Computed properties of NaTlSb2Te4 (C2/m)

The starting structure is that of TlBiTe2 (R-3m), with Bi replaced by Sb and half of the Tl replaced by Na in one ordered arrangement.

The geometry is from PBEsol (VASP, 450 eV cutoff) under symmetry constraints. Single-point runs followed with the hybrid PBE0@PBE (GPAW). Values from the machine-learned potential PET-OMAD-S follow a separate relaxation.

Computing times, on virtual CPUs of a shared server
Method | k-points | One run
PBEsol (VASP) | 5×3×5 | not given
r2SCAN (VASP) | 5×3×5 | not given
PBE0@PBE (GPAW) | 3×2×3 | 2.7 min on 2 CPUs
PET-OMAD-S | n/a | under 1 s on 1 CPU
One run is the wall time to compute the 8-atom cell from scratch, at fixed geometry with those k-points, plus any analysis of its bands, orbitals and charges, which differs between methods.

The PBE0@PBE k-mesh misses a band edge, which was reached by a step of 0.51 eV along the PBEsol bands. Spin-orbit coupling is left out of the properties listed below, though the crystal holds Te and Tl. In PBEsol, the conduction edge lies off the points of symmetry and was only roughly located, which at times puts the electron mass 10% or more off.

data_NaTlSb2Te4
_symmetry_space_group_name_H-M 'C2/m'
_symmetry_Int_Tables_number 12
_cell_length_a 15.407
_cell_length_b 4.389
_cell_length_c 7.595
_cell_angle_alpha 90
_cell_angle_beta 99.39
_cell_angle_gamma 90
loop_
_atom_site_label
_atom_site_fract_x
_atom_site_fract_y
_atom_site_fract_z
Na1 0 0.5 0
Sb1 0.2506 0 0.2478
Te1 0.8646 0 0.1136
Te2 0.3632 0 0.6281
Tl1 0 0 0.5

Na has 6 Te at 3.24 Å; Tl has 6 Te at 3.30 to 3.31 Å; Sb has 6 Te at 3.02 to 3.12 Å.

At 0 K, PET-OMAD-S finds no imaginary vibration in a supercell of 16 atoms.

Property | Method and value
Band gap (eV) | PBEsol gives 0.40, PBE0@PBE gives 1.28
Formation energy (eV/atom) | PBEsol gives −0.320, PET-OMAD-S gives −0.317
Volume per atom (Å³) | PBEsol gives 31.67, PET-OMAD-S gives 31.69
Bulk modulus (GPa) | PET-OMAD-S gives 32
Harmonic-mean electron mass (m_e) | PBEsol gives 0.144
Harmonic-mean hole mass (m_e) | PBEsol gives 0.15

In PBEsol the gap is indirect; the valence edge is mainly Te p; the conduction edge is mainly Sb p and Te s.